LaCuAl6 (P4/mmm)

LaCuAl6 was built from LaIrAl6 (P4/mmm) by replacing Ir by Cu.

Structure relaxed by r2SCAN in our DFT code. Also run on that structure: the hybrid HSE06 (our DFT code). Relaxed separately: PBEsol (our DFT code) and the machine-learned potential PET-MAD-S 1.6.

Computing times, on virtual CPUs of a shared AMD EPYC server
Method | k-points | One run
r2SCAN (our DFT code) | 8×8×4 | 48 s on 1 CPU
PBEsol (our DFT code) | 8×8×4 | 19 s on 1 CPU
LAK (VASP) | 8×8×4 | not given
r2SCAN-L (VASP) | 8×8×4 | not given
HSE06 (our DFT code) | 7×7×3 | 48 s on 2 CPUs
PET-MAD-S 1.6 | n/a | under 1 s on 1 CPU
One run is the wall time to compute the 8-atom cell from scratch, at fixed geometry with those k-points, plus any analysis of its bands, orbitals and charges, which differs between methods.

The resistivity is only the part that phonons cause in a perfect, ordered crystal, by the Boltzmann equation with harmonic phonons and no thermal expansion. In tests, half of 74 compounds measured 1.1 to 2 times r2SCAN's value, or 1.2 to 2.1 times PBEsol's, in part from their defects. A quarter measured more, carbides often several times as much, and a few about a third less than was computed. The mean over directions is the inverse of the mean conductivity, and is near a polycrystal's value. HSE06 tends to make a metal's bands too wide and its moments too large, so a GGA is often nearer to measurement. The density of states is a broadened average over interpolated bands, and can be 20% or more from the value at the Fermi level itself.

The crystal is tetragonal (P4/mmm). Its primitive cell in extended XYZ format, in Å:
8
Lattice="4.3406 0 0 0 4.3406 0 0 0 8.156" pbc="T T T"
Al 2.17 2.17 1.26
Al 2.17 2.17 6.896
Al 0 2.17 2.745
Al 0 2.17 5.411
Al 2.17 0 2.745
Al 2.17 0 5.411
La 0 0 0
Cu 0 0 4.078

Property | r2SCAN | HSE06 | PBEsol | PET-MAD-S 1.6
Formation energy (eV/atom) | −0.324 | n/a | −0.281 | −0.315
Volume per atom (Å³) | 19.21 | n/a | 18.91 | 19.07
Resistivity from phonons at 300 K (mean over directions), in μΩ cm | 23.3 | n/a | 23.2 | n/a
Bulk modulus (GPa) | n/a | n/a | 82 | 81
Density of states at E_F (states/eV per atom) | 0.27 | 0.17 | 0.30 | n/a
Highest phonon at Γ (cm⁻¹) | n/a | n/a | 433 | 423

It has no band gap in r2SCAN. It has none in HSE06 either.

At 0 K, r2SCAN finds no imaginary vibration in a supercell of 144 atoms.